Relaxed structures: In4PAs2Sb

In In4PAs2Sb, one Sb atom in 4 was replaced by Si or Te. All runs used one cell of 32 atoms, in which the atoms and the lattice relaxed.

Si substituting for Sb in In4PAs2Sb (R3m), 1 in 4, spin-polarized, relaxed in r2SCAN (VASP):
{"group": "R3m", "cell": {"a": 8.643, "c": 42.828}, "sites": [["As", "3a", 0, 0, 0.0024], ["As", "3a", 0, 0, 0.7514], ["As", "9b", 0.0053, 0.5027, 0.0021], ["As", "9b", 0.1667, 0.3335, 0.0844], ["In", "3a", 0, 0, 0.064], ["In", "3a", 0, 0, 0.3107], ["In", "3a", 0, 0, 0.5571], ["In", "3a", 0, 0, 0.8136], ["In", "9b", 0.0003, 0.5001, 0.0638], ["In", "9b", 0.0007, 0.5003, 0.8127], ["In", "9b", 0.0025, 0.5013, 0.3159], ["In", "9b", 0.1785, 0.3571, 0.8909], ["P", "3a", 0, 0, 0.4977], ["P", "9b", 0.1672, 0.3344, 0.8314], ["Sb", "9b", 0.1695, 0.3391, 0.5832], ["Si", "3a", 0, 0, 0.2499]]}

Si substituting for Sb in In4PAs2Sb (R3m), 1 in 4, spin-polarized, relaxed in PBE (VASP):
{"group": "R3m", "cell": {"a": 8.744, "c": 43.335}, "sites": [["As", "3a", 0, 0, 0.0023], ["As", "3a", 0, 0, 0.7514], ["As", "9b", 0.0056, 0.5028, 0.002], ["As", "9b", 0.1667, 0.3335, 0.0845], ["In", "3a", 0, 0, 0.064], ["In", "3a", 0, 0, 0.3105], ["In", "3a", 0, 0, 0.5571], ["In", "3a", 0, 0, 0.8137], ["In", "9b", 0.0003, 0.5002, 0.0638], ["In", "9b", 0.0006, 0.5003, 0.8129], ["In", "9b", 0.0026, 0.5013, 0.3158], ["In", "9b", 0.1787, 0.3575, 0.8908], ["P", "3a", 0, 0, 0.4978], ["P", "9b", 0.1672, 0.3345, 0.8315], ["Sb", "9b", 0.1698, 0.3396, 0.5831], ["Si", "3a", 0, 0, 0.2497]]}

Te substituting for Sb in In4PAs2Sb (R3m), 1 in 4, relaxed in r2SCAN (VASP):
{"group": "R3m", "cell": {"a": 8.772, "c": 42.839}, "sites": [["As", "3a", 0, 0, 0.2493], ["As", "3a", 0, 0, 0.9974], ["As", "9b", 0.0025, 0.5012, 0.9976], ["As", "9b", 0.1667, 0.3334, 0.5828], ["In", "3a", 0, 0, 0.1874], ["In", "3a", 0, 0, 0.4445], ["In", "3a", 0, 0, 0.6805], ["In", "3a", 0, 0, 0.9351], ["In", "9b", 0.0001, 0.5, 0.9352], ["In", "9b", 0.0005, 0.5003, 0.1875], ["In", "9b", 0.0018, 0.5009, 0.6835], ["In", "9b", 0.1728, 0.3456, 0.7775], ["P", "3a", 0, 0, 0.5037], ["P", "9b", 0.0012, 0.5006, 0.5033], ["Sb", "9b", 0.169, 0.3379, 0.0833], ["Te", "3a", 0, 0, 0.7503]]}

Te substituting for Sb in In4PAs2Sb (R3m), 1 in 4, relaxed in PBE (VASP):
{"group": "R3m", "cell": {"a": 8.87, "c": 43.343}, "sites": [["As", "3a", 0, 0, 0.2492], ["As", "3a", 0, 0, 0.9974], ["As", "9b", 0.0026, 0.5013, 0.9976], ["As", "9b", 0.1667, 0.3335, 0.5826], ["In", "3a", 0, 0, 0.1872], ["In", "3a", 0, 0, 0.4447], ["In", "3a", 0, 0, 0.6807], ["In", "3a", 0, 0, 0.9351], ["In", "9b", 0.0004, 0.5002, 0.1873], ["In", "9b", 0.0019, 0.5009, 0.6836], ["In", "9b", 0.1667, 0.3334, 0.2685], ["In", "9b", 0.1729, 0.3458, 0.7775], ["P", "3a", 0, 0, 0.5037], ["P", "9b", 0.0011, 0.5006, 0.5032], ["Sb", "9b", 0.1692, 0.3384, 0.0834], ["Te", "3a", 0, 0, 0.7504]]}
